Relaxed structures: K2Au2GeSe4

The outermost plane of Se on both faces of a (010) film of K2Au2GeSe4 was replaced by S or Te. The film has 27 atoms in its cell. They relaxed, at the in-plane lattice that an earlier step gave it.

A (010) film of K2Au2GeSe4, about 10 Å thick (on the ordered crystal's own axes), relaxed in PBE:
27
Lattice="12.2103 0 0 -1.7363 6.2759 0 0 0 22.9334" pbc="T T F"
Se 4.316 0.834 6.56
Se 6.158 5.442 6.56
Ge 6.105 0 7.926
Au 3.752 2.68 8.055
Au 6.722 3.596 8.055
K 9.936 1.116 8.273
K 0.538 5.16 8.273
Se 7.005 1.629 9.499
Se 3.469 4.647 9.499
Se 1.02 1.629 9.986
Se 9.454 4.647 9.986
Ge 0 0 11.467
K 4.19 1.159 11.467
Au 9.827 2.719 11.467
Au 0.647 3.557 11.467
K 6.284 5.117 11.467
Se 10.499 0.873 12.947
Se -0.025 5.403 12.947
Se 6.847 2.203 13.434
Se 3.627 4.073 13.434
K 1.377 2.126 14.66
K 9.097 4.15 14.66
Au 7.614 0.37 14.879
Au 2.86 5.906 14.879
Ge 5.237 3.138 15.007
Se 4.131 1.503 16.374
Se 6.343 4.773 16.374

A (010) film of K2Au2GeSe4, about 10 Å thick (on the ordered crystal's own axes), with S for the outermost Se, relaxed in PBE:
27
Lattice="12.2103 0 0 -1.7363 6.2759 0 0 0 22.8175" pbc="T T F"
S 4.397 0.817 6.686
S 6.077 5.459 6.686
Ge 6.105 0 7.916
Au 3.814 2.622 8.039
Au 6.66 3.653 8.039
K 9.904 1.056 8.184
K 0.57 5.22 8.184
Se 7.021 1.665 9.446
Se 3.453 4.611 9.446
Se 1.013 1.627 9.927
Se 9.461 4.649 9.927
Ge 0 0 11.409
K 4.191 1.16 11.409
Au 9.827 2.719 11.409
Au 0.647 3.557 11.409
K 6.283 5.116 11.409
Se 10.505 0.875 12.89
Se -0.031 5.401 12.89
Se 6.879 2.18 13.371
Se 3.595 4.096 13.371
K 1.435 2.092 14.633
K 9.039 4.184 14.633
Au 7.591 0.289 14.779
Au 2.883 5.987 14.779
Ge 5.237 3.138 14.901
S 4.192 1.559 16.131
S 6.282 4.716 16.131

A (010) film of K2Au2GeSe4, about 10 Å thick (on the ordered crystal's own axes), with Te for the outermost Se, relaxed in PBE:
27
Lattice="12.2103 0 0 -1.7363 6.2759 0 0 0 22.8175" pbc="T T F"
Te 4.177 0.861 6.242
Te 6.297 5.415 6.242
Ge 6.105 0 7.798
Au 3.628 2.752 7.916
Au 6.846 3.524 7.916
K 9.99 1.214 8.25
K 0.484 5.062 8.25
Se 6.993 1.588 9.422
Se 3.481 4.688 9.422
Se 1.03 1.63 9.93
Se 9.444 4.646 9.93
Ge 0 0 11.409
K 4.193 1.16 11.409
Au 9.824 2.718 11.409
Au 0.65 3.558 11.409
K 6.281 5.116 11.409
Se 10.489 0.868 12.887
Se -0.015 5.408 12.887
Se 6.815 2.232 13.395
Se 3.659 4.043 13.395
K 1.281 2.183 14.567
K 9.193 4.093 14.567
Au 7.684 0.496 14.901
Au 2.79 5.78 14.901
Ge 5.237 3.138 15.02
Te 4.026 1.408 16.575
Te 6.448 4.868 16.575
